Trigonal Au2PbHfO4 from first principles

Au2PbHfO4 was built from Ag2PbHfO4 (P-3m1; itself made from ScAgO2 by substitution) by replacing Ag by Au.

The DFT code relaxed the cell in PBEsol, with the DFT code's soft PAW datasets, plane waves to 420 eV, Gaussian smearing of 0.1 eV. A copy was also relaxed with the machine-learned potential MACE-MPA-0 and r2SCAN.

Computing times, on virtual CPUs of a shared Intel Xeon (Granite Rapids) server
Method | k-points | One run
PBEsol | 12×12×3 | 60 s on 1 CPU
r2SCAN | 12×12×3 | 39 s on 1 CPU
MACE-MPA-0 | n/a | under 1 s on 1 CPU
One run is the wall time to compute the 8-atom cell from scratch, at fixed geometry with those k-points, plus any analysis of its bands, orbitals and charges, which differs between methods.

A machine-learned potential finds that this structure, once disturbed, distorts and gains at least 46 meV per atom. The density of states is a broadened average over interpolated bands, and can be 20% or more from the value at the Fermi level itself. The orbitals' densities at the program's own Fermi level add up to more than the PBEsol density of states. Two such values in three are over 10% too low, and some by half.

Property | PBEsol | MACE-MPA-0 | r2SCAN
Formation energy (eV/atom) | −1.222 | −1.428 | −1.334
Volume per atom (Å³) | 16.17 | 16.08 | 16.40
Density of states at E_F (states/eV per atom) | 0.17 | n/a | 0.16

It has no band gap in PBEsol, and the states at the Fermi level are mainly O p and Hf d.

At 0 K, MACE-MPA-0 finds it unstable against strain.

data_Au2PbHfO4
_symmetry_space_group_name_H-M 'P-3m1'
_symmetry_Int_Tables_number 164
_cell_length_a 3.512
_cell_length_b 3.512
_cell_length_c 12.113
_cell_angle_alpha 90
_cell_angle_beta 90
_cell_angle_gamma 120
loop_
_atom_site_label
_atom_site_fract_x
_atom_site_fract_y
_atom_site_fract_z
O1 0.3333 0.6667 0.4405
O2 0.3333 0.6667 0.1111
Au1 0.3333 0.6667 0.2712
Hf1 0 0 0.5
Pb1 0 0 0